Crystal record: Ba2Ca4Se5S (C2)

Ba2Ca4Se5S was built from BaSr2S3 (Immm) by replacing Sr by Ca, then replacing 83.3% of the S by Se in an ordered pattern.

How was it computed?
Our DFT code relaxed the cell in r2SCAN, with our DFT code's soft PAW datasets, plane waves to 500 eV, Gaussian smearing of 0.02 eV. That geometry also served for G0W0@r2SCAN (VASP). A copy was also relaxed with PBEsol (our DFT code).

Computing times, on virtual CPUs of a shared AMD EPYC server
Method | k-points | One run
r2SCAN (our DFT code) | 5×5×4 | 3.3 min on 1 CPU
PBEsol (our DFT code) | 5×5×4 | 3.3 min on 1 CPU
HSE06 (our DFT code) | 3×3×2 | 78 s on 2 CPUs
G0W0@r2SCAN (VASP) | 2×2×2 | not given
evGW@r2SCAN (VASP) | 2×2×2 | not given
One run is the wall time to compute the 12-atom cell from scratch, at fixed geometry with those k-points, plus any analysis of its bands, orbitals and charges, which differs between methods.

The G0W0@r2SCAN gap is rough, as its basis and k-mesh aren't fully converged.

Where are the atoms?
data_Ba2Ca4Se5S
_symmetry_space_group_name_H-M 'C2'
_symmetry_Int_Tables_number 5
_cell_length_a 7.587
_cell_length_b 13.058
_cell_length_c 7.585
_cell_angle_alpha 90
_cell_angle_beta 110.81
_cell_angle_gamma 90
loop_
_atom_site_label
_atom_site_fract_x
_atom_site_fract_y
_atom_site_fract_z
Se1 0 0.7496 0
Se2 0 0.2494 0.5
Se3 0 0.4323 0
S1 0 0.9325 0.5
Se4 0 0.0692 0
Se5 0 0.5672 0.5
Ca1 0.2439 0.0805 0.7455
Ca2 0.2458 0.9165 0.2523
Ba1 0.2539 0.253 0.2528

What is known of its stability?
At 0 K, r2SCAN finds no imaginary vibration at the zone centre.

What does the calculation predict?
Method | Band gap (eV) | Volume per atom (Å³) | Mean static permittivity | Harmonic-mean hole mass (m_e)
r2SCAN | 2.44 | 29.27 | 15.3 | 0.49
G0W0@r2SCAN | 3.65 | n/a | n/a | n/a
PBEsol | 1.84 | 28.19 | 16.2 | n/a

In r2SCAN the gap is indirect; the valence edge is mainly Se p; the conduction edge is mainly Ca d and Ba d. evGW@r2SCAN tends to overestimate gaps. The self-consistent evGW@r2SCAN in the program VASP gives a band gap of 4.02 eV.